Relaxed structures: In2PAs

In In2PAs, every In atom was replaced by Al or Ga. Each began in the structure of In2PAs, and the atoms and the lattice relaxed within its symmetry.

In2PAs (Pmn21), relaxed in LDA (VASP):
{"group": "Pmn2_1", "cell": {"a": 4.198, "b": 8.402, "c": 5.918}, "sites": [["As", "2a", 0, 0.6283, 0.0008], ["In", "2a", 0, 0.3686, 0.2421], ["In", "2a", 0, 0.8809, 0.2577], ["P", "2a", 0, 0.1211, 0.9994]]}

Al2PAs (Pmn21), relaxed in LDA (VASP):
{"group": "Pmn2_1", "cell": {"a": 3.922, "b": 7.846, "c": 5.533}, "sites": [["Al", "2a", 0, 0.3684, 0.2417], ["Al", "2a", 0, 0.8814, 0.2581], ["As", "2a", 0, 0.6287, 0.0006], ["P", "2a", 0, 0.1209, 0.9996]]}

Ga2PAs (Pmn21), relaxed in LDA (VASP):
{"group": "Pmn2_1", "cell": {"a": 3.894, "b": 7.789, "c": 5.488}, "sites": [["As", "2a", 0, 0.6286, 0.0004], ["Ga", "2a", 0, 0.3679, 0.2413], ["Ga", "2a", 0, 0.8817, 0.2585], ["P", "2a", 0, 0.1209, 0.9998]]}
